Si4Se7S (P3m1)

This crystal was derived from SiS2 (P-3m1) by replacing 87.5% of the S by Se in an ordered pattern.

Method
The geometry is from HSE06+D3 (VASP, 370 eV cutoff) under symmetry constraints. Values from r2SCAN+D3(BJ) (our DFT code) and the machine-learned potential PET-OMat-S+D3(BJ) follow a separate relaxation.

Computing times, on virtual CPUs of a shared AMD EPYC server
Method | k-points | One run
HSE06+D3 (VASP) | 3×3×3 | not given
r2SCAN+D3(BJ) (our DFT code) | 5×5×5 | 71 s on 1 CPU
r2SCAN+D4 (VASP) | 5×5×5 | not given
PET-OMat-S+D3(BJ) | n/a | under 1 s on 1 CPU
One run is the wall time to compute the 12-atom cell from scratch, at fixed geometry with those k-points, plus any analysis of its bands, orbitals and charges, which differs between methods. Semilocal runs correct the energies, forces and stresses of HSE06+D3 (VASP) for a coarse k-mesh, and a single run's time leaves them out.

The formation energy's elemental references include the S8 molecule. HSE06+D3 (VASP): In tests on layered crystals, this functional mostly had a layer's own lattice within 1%, but put the layers 2 to 3% too far apart. The HSE06+D3 k-mesh is coarse, which can put its gap about 0.05 eV off.

Structure
data_Si4Se7S
_symmetry_space_group_name_H-M 'P3m1'
_symmetry_Int_Tables_number 156
_cell_length_a 6.866
_cell_length_b 6.866
_cell_length_c 6.232
_cell_angle_alpha 90
_cell_angle_beta 90
_cell_angle_gamma 120
loop_
_atom_site_label
_atom_site_fract_x
_atom_site_fract_y
_atom_site_fract_z
Si1 0 0 0.0017
Si2 0.5019 0.0039 0.0021
Se1 0.3334 0.1667 0.7739
Se2 0.3333 0.6667 0.7779
Se3 0.1658 0.3316 0.2296
S1 0.6667 0.3333 0.2039

Properties
Property | Method and value
Band gap (eV) | HSE06+D3 gives 1.15, r2SCAN+D3(BJ) gives 0.75
Formation energy (eV/atom) | r2SCAN+D3(BJ) gives −0.434, PET-OMat-S+D3(BJ) gives −0.390
Volume per atom (Å³) | HSE06+D3 gives 21.20, r2SCAN+D3(BJ) gives 21.08, PET-OMat-S+D3(BJ) gives 21.13
Bulk modulus (GPa) | PET-OMat-S+D3(BJ) gives 49

In HSE06+D3 the gap is indirect. LDA in the program VASP disagrees on the band gap, giving 0.28 eV. rVV10 in our DFT code disagrees on the band gap, giving 0.33 eV.

Stability
At 0 K, HSE06+D3 finds no imaginary vibration at the zone centre. Its HSE06+D3 energy of mixing from SiS2 and SiSe2 in the P-3m1 structure is +7 meV/atom.